Crystal record: NaTiTa2O6 (Fm-3m)

NaTiTa2O6 was derived from KLaTa2O6 (Fm-3m; itself made from KLaNb2O6 by substitution) by replacing K by Na, then replacing La by Ti.

PBEsol: plane-wave DFT (VASP), gave the structure
MACE-MPA-0: machine-learned potential, relaxed for itself

Computing times, on virtual CPUs of a shared Intel Xeon server
Method | k-points | One run
PBEsol (VASP) | 7×7×7 | 3.5 min on 1 CPU
MACE-MPA-0 | n/a | 1.3 s on 1 CPU
One run is the wall time to compute the 10-atom cell from scratch, at fixed geometry with those k-points, plus any analysis of its bands, orbitals and charges, which differs between methods.

A machine-learned potential finds that this structure, once disturbed, distorts and gains at least 189 meV per atom. PBEsol often misses the gap of magnetic compounds like this one. The density of states is a broadened average over interpolated bands, and can be 20% or more from the value at the Fermi level itself. The spins were started parallel, and another order may lie lower.

data_NaTiTa2O6
_symmetry_space_group_name_H-M 'Fm-3m'
_symmetry_Int_Tables_number 225
_cell_length_a 7.897
_cell_length_b 7.897
_cell_length_c 7.897
_cell_angle_alpha 90
_cell_angle_beta 90
_cell_angle_gamma 90
loop_
_atom_site_label
_atom_site_fract_x
_atom_site_fract_y
_atom_site_fract_z
O1 0 0.25 0.25
Na1 0 0 0
Ti1 0 0 0.5
Ta1 0.25 0.25 0.25

Formation energy (eV/atom): PBEsol gives −2.365, MACE-MPA-0 gives −2.440
Spin moment per atom (μB): PBEsol gives 0.22
Volume per atom (Å³): PBEsol gives 12.31, MACE-MPA-0 gives 12.67
Bulk modulus (GPa): MACE-MPA-0 gives 194
Density of states at E_F (states/eV per atom): PBEsol gives 0.40

It has no band gap in PBEsol, and the states at the Fermi level are mainly Ti d and Ta d.

At 0 K, MACE-MPA-0 finds it unstable, with imaginary vibration at the zone centre (down to 202i cm⁻¹).